Crystal record: Cu4Ca2SiGeS8 (Amm2)

Cu4Ca2SiGeS8 was modelled from Cu2ZnGeS4 (I-42m) by replacing 50% of the Ge by Si in an ordered pattern, then replacing Zn by Ca.

How was it computed?
Structure relaxed by r2SCAN in the program VASP. Also run on that structure: the hybrid HSE06 (VASP). Relaxed separately: PBEsol (GPAW).

Computing times, on virtual CPUs of a shared AMD EPYC server
Method | k-points | One run
r2SCAN (VASP) | 4×4×3 | not given
r2SCAN (GPAW) | 4×4×3 | 8.3 min on 8 CPUs
PBEsol (GPAW) | 4×4×3 | 7 min on 2 CPUs
MS1 (VASP) | 4×4×3 | not given
HSE12s (VASP) | 2×2×2 | not given
HSE06 (VASP) | 2×2×2 | not given
One run is the wall time to compute the 16-atom cell from scratch, at fixed geometry with those k-points, plus any analysis of its bands, orbitals and charges, which differs between methods.

The cell's proportions changed by 29% as it relaxed. The formation energy's elemental references include the S8 molecule.

Where are the atoms?
The crystal is orthorhombic (Amm2). Its primitive cell in POSCAR format:
Cu4Ca2SiGeS8
1.0
2.9824 2.9824 -4.5606
2.9824 2.9824 4.5606
5.8565 -5.8565 0
S Cu Ca Si Ge
8 4 2 1 1
Direct
0.6546 0.3454 0.202
0.129 0.871 0.7226
0.1706 0.4352 0
0.6361 0.9268 0.5
0.6546 0.3454 0.798
0.129 0.871 0.2774
0.5648 0.8294 0
0.0732 0.3639 0.5
0.0142 0.51 0.2472
0.49 0.9858 0.7528
0.0142 0.51 0.7528
0.49 0.9858 0.2472
0.9541 0.0459 0
0.5212 0.4788 0.5
0.5102 0.4898 0
0.9941 0.0059 0.5

What does the calculation predict?
Property | r2SCAN | HSE06 | PBEsol
Band gap (eV) | 1.68 | 2.63 | 1.29
Formation energy (eV/atom) | −0.946 | n/a | −0.835
Volume per atom (Å³) | 19.91 | n/a | 19.61
Harmonic-mean electron mass (m_e) | n/a | n/a | 0.275

In r2SCAN the gap is nearly direct; the valence edge is mainly Cu d and S p; the conduction edge is mainly S p, Cu d and Ge s.

What is known of its stability?
At 0 K, the machine-learned potential SevenNet-l3i5 finds no imaginary vibration in a supercell of 64 atoms.